Relaxed structures: TaNbCN

In TaNbCN, every Nb atom was replaced by V or W. Each began in the structure of TaNbCN, and the atoms and the lattice relaxed within its symmetry.

TaWCN (Cm), relaxed in PBE (VASP):
{"group": "Cm", "cell": {"a": 7.672, "b": 2.944, "c": 5.105, "beta": 131.5}, "sites": [["C", "2a", 0.4962, 0, 0.1663], ["N", "2a", 0.0027, 0, 0.6672], ["Ta", "2a", 0.2496, 0, 0.5852], ["W", "2a", 0.2515, 0.5, 0.0813]]}

TaWCN (Cm), held on the lattice of TaNbCN, relaxed in PBE (VASP):
{"group": "Cm", "cell": {"a": 7.743, "b": 3.006, "c": 5.204, "beta": 132.07}, "sites": [["C", "2a", 0.4962, 0, 0.1669], ["N", "2a", 0.0026, 0, 0.6668], ["Ta", "2a", 0.2494, 0, 0.5856], ["W", "2a", 0.2518, 0.5, 0.0808]]}
